Relaxed structures: Sn3GeSi6

In Sn3GeSi6, every Sn atom was replaced by C or Pb. Each began in the structure of Sn3GeSi6, and the atoms and the lattice relaxed within its symmetry.

Pb3GeSi6 (R3m), held on the lattice of Sn3GeSi6, relaxed in PBEsol:
{"group": "R3m", "cell": {"a": 4.094, "c": 50.272}, "sites": [["Ge", "3a", 0, 0, 0.0532], ["Pb", "3a", 0, 0, 0.2488], ["Pb", "3a", 0, 0, 0.453], ["Pb", "3a", 0, 0, 0.6977], ["Si", "3a", 0, 0, 0.0994], ["Si", "3a", 0, 0, 0.3009], ["Si", "3a", 0, 0, 0.5051], ["Si", "3a", 0, 0, 0.6456], ["Si", "3a", 0, 0, 0.8502], ["Si", "3a", 0, 0, 0.896]]}
